Relaxed structures: Y4N3

In Y4N3, a fraction x of the N atoms was replaced by O. Every composition used one cell of 14 atoms with 6 of these sites, and the atoms and the lattice relaxed.

Y4N3 (I4/mmm), relaxed in r2SCAN (VASP):
{"group": "I4/mmm", "cell": {"a": 4.917, "c": 9.833}, "sites": [["N", "2a", 0, 0, 0], ["N", "4d", 0, 0.5, 0.25], ["Y", "4c", 0, 0.5, 0], ["Y", "4e", 0, 0, 0.2392]]}

Y8ON5 (Cmmm), relaxed in PBEsol (VASP) (doubtful: it relaxed to a cell whose proportions differ from the given one's by over 8%):
{"group": "Cmmm", "cell": {"a": 6.876, "b": 9.684, "c": 6.877}, "sites": [["N", "2c", 0, 0.5, 0.5], ["N", "8m", 0.25, 0.25, 0.2479], ["O", "2a", 0, 0, 0], ["Y", "4i", 0, 0.2411, 0], ["Y", "4j", 0, 0.2579, 0.5], ["Y", "8o", 0.2462, 0.5, 0.2532]]}

Y8O3N3 (C222), relaxed in PBEsol (VASP) (doubtful: it relaxed to a cell whose proportions differ from the given one's by over 8%):
{"group": "C222", "cell": {"a": 6.819, "b": 9.711, "c": 6.817}, "sites": [["N", "2a", 0, 0, 0], ["N", "2b", 0, 0.5, 0], ["N", "2d", 0, 0, 0.5], ["O", "2c", 0, 0.5, 0.5], ["O", "4k", 0.25, 0.25, 0.748], ["Y", "4g", 0, 0.2506, 0], ["Y", "4h", 0, 0.2467, 0.5], ["Y", "8l", 0.2474, 0.0083, 0.7533]]}

Y8O5N (C222), relaxed in PBEsol (VASP) (doubtful: it relaxed to a cell whose proportions differ from the given one's by over 8%):
{"group": "C222", "cell": {"a": 6.737, "b": 9.827, "c": 6.741}, "sites": [["N", "2b", 0, 0.5, 0], ["O", "2a", 0, 0, 0], ["O", "2c", 0, 0.5, 0.5], ["O", "2d", 0, 0, 0.5], ["O", "4k", 0.25, 0.25, 0.7483], ["Y", "4g", 0, 0.2528, 0], ["Y", "4h", 0, 0.2494, 0.5], ["Y", "8l", 0.2474, 0.4899, 0.7529]]}

Y4O3 (Fmmm), relaxed in r2SCAN (VASP):
{"group": "Fmmm", "cell": {"a": 6.738, "b": 6.753, "c": 10.085}, "sites": [["O", "4a", 0, 0, 0], ["O", "8f", 0.25, 0.25, 0.25], ["Y", "8e", 0.25, 0.25, 0], ["Y", "8i", 0, 0, 0.2382]]}

Y4O3 (Fmmm), relaxed in PBEsol (VASP) (doubtful: it relaxed to a cell whose proportions differ from the given one's by over 8%):
{"group": "Fmmm", "cell": {"a": 6.697, "b": 6.712, "c": 9.875}, "sites": [["O", "4a", 0, 0, 0], ["O", "8f", 0.25, 0.25, 0.25], ["Y", "8e", 0.25, 0.25, 0], ["Y", "8i", 0, 0, 0.2387]]}
